Relaxed structures: C2N2S3

In C2N2S3, every S atom was replaced by O, Se or Te. Each began in the structure of C2N2S3, and the atoms and the lattice relaxed within its symmetry.

C2N2Se3 (Pnma), held on the lattice of C2N2S3, relaxed in r2SCAN+D3(BJ):
{"group": "Pnma", "cell": {"a": 9.965, "b": 12.713, "c": 4.158}, "sites": [["C", "8d", 0.2077, 0.6047, 0.9814], ["N", "8d", 0.1943, 0.1005, 0.6322], ["Se", "4c", 0.0444, 0.25, 0.9985], ["Se", "8d", 0.056, 0.6082, 0.7341]]}

C2N2Se3 (Pnma), held on the lattice of C2N2S3, relaxed in rVV10:
{"group": "Pnma", "cell": {"a": 9.959, "b": 12.708, "c": 4.148}, "sites": [["C", "8d", 0.2083, 0.6047, 0.9817], ["N", "8d", 0.1929, 0.1017, 0.6348], ["Se", "4c", 0.0491, 0.25, 0.9918], ["Se", "8d", 0.0548, 0.6067, 0.7285]]}
